Hexagonal MgZnCr3O8 from first principles

The starting structure is that of Zn2Mn3O8 (P63mc), with Mn replaced by Cr, and the Zn on one of its sites replaced by Mg.

Method
VASP relaxed the atoms and the lattice in PBE+U, with PBE PAW potentials (O, Mg, Cr_pv, Zn), a 520 eV cutoff, Gaussian smearing of 0.05 eV, U = 3.7 eV on Cr d and 5×5×3 k-points along the computed cell's own vectors. r2SCAN was run once at that geometry, with no U, from the same starting spins. Its potential for Cr has the 3p shell in the core. The spins are collinear and spin–orbit coupling is left out, so no moment has an orbital part. An atom's moment is the part within a sphere round it, so the atoms' moments needn't add up to the cell's. In a test, such moments on V to Ni lay typically 0.2 to 0.4 μB from measured ordered moments. In a test, a search of spin orders like the one below ended with antiparallel spins for three in four known antiferromagnets, and with parallel ones for seven in eight ferromagnets.

Computing times, on virtual CPUs of a shared server
Method | k-points | Work | Runs | Total CPU time
PBE+U (VASP) | 5×5×3 | 1 cell of 26 atoms, relaxed | 4 | 2 h
r2SCAN (VASP) | 5×5×3 | 1 cell of 26 atoms, fixed geometry | 1 | 47 min
A total includes any relaxation, mostly from another method's geometry, and further runs for band edges, spin states, other properties or references, whose cells and meshes can differ.

The PBE+U formation energy is against the pure elements, each relaxed by the same method but with no U on Cr. It includes the fitted corrections of Wang et al. (2021) that the Materials Project uses: −0.687 eV for each O and −1.999 eV for each Cr. In a test on known compounds, such values lay typically 0.05 eV per atom from measured enthalpies, and over 0.18 in one case of ten. It doesn't show whether the crystal is stable against other compounds.

Structure
The crystal is hexagonal (P63mc). Its 26-atom cell in JSON:
{"lattice_angstrom": [[5.8683, 0.0, 0.0], [-2.9342, 5.0821, 0.0], [0.0, 0.0, 9.5155]], "species": ["O", "O", "O", "O", "O", "O", "O", "O", "O", "O", "O", "O", "O", "O", "O", "O", "Mg", "Mg", "Cr", "Cr", "Cr", "Cr", "Cr", "Cr", "Zn", "Zn"], "fractional": [[0.1613, 0.3226, 0.6475], [0.8387, 0.1613, 0.1475], [0.3226, 0.1613, 0.1475], [0.6774, 0.8387, 0.6475], [0.1613, 0.8387, 0.6475], [0.8387, 0.6774, 0.1475], [0.4817, 0.9634, 0.3613], [0.5183, 0.4817, 0.8613], [0.9634, 0.4817, 0.8613], [0.0366, 0.5183, 0.3613], [0.0, 0.0, 0.8518], [0.0, 0.0, 0.3518], [0.6667, 0.3333, 0.6324], [0.4817, 0.5183, 0.3613], [0.5183, 0.0366, 0.8613], [0.3333, 0.6667, 0.1324], [0.3333, 0.6667, 0.9251], [0.6667, 0.3333, 0.4251], [0.8363, 0.1637, 0.7439], [0.1637, 0.3275, 0.2439], [0.3275, 0.1637, 0.7439], [0.6725, 0.8363, 0.2439], [0.1637, 0.8363, 0.2439], [0.8363, 0.6725, 0.7439], [0.3333, 0.6667, 0.5263], [0.6667, 0.3333, 0.0263]]}

Spin moments in μB, in the same order of atoms:
PBE+U: −0.18 −0.18 −0.18 −0.18 −0.18 −0.18 −0.08 −0.08 −0.08 −0.08 −0.01 −0.01 0.00 −0.08 −0.08 0.00 0.00 0.00 2.26 2.26 2.26 2.26 2.26 2.26 0.00 0.00
r2SCAN: −0.21 −0.21 −0.21 −0.21 −0.21 −0.21 −0.06 −0.06 −0.06 −0.06 0.02 0.02 0.02 −0.06 −0.06 0.02 0.00 0.00 2.24 2.24 2.24 2.24 2.24 2.24 0.00 0.00

Results
Net spin moment of the 26-atom cell: PBE+U gives 12.00 μB, r2SCAN gives 12.00 μB
Formation energy: PBE+U gives −2.145 eV/atom
Volume: PBE+U gives 10.91 Å³ per atom

In PBE+U the state given has parallel spins, and a gap at the computed k-points. Its spins started with sizes of 4 μB on Cr. The crystal was first relaxed from a start with parallel spins, and two other patterns of signs were then tried at that geometry. The first state is the one given. The nearest other had antiparallel spins that cancel, and lay 3 meV per atom of Cr above it. So small a difference leaves the true order open. The relaxation kept the symmetry of the atoms and their starting spins. Any distortions of under 0.02 Å were then averaged out.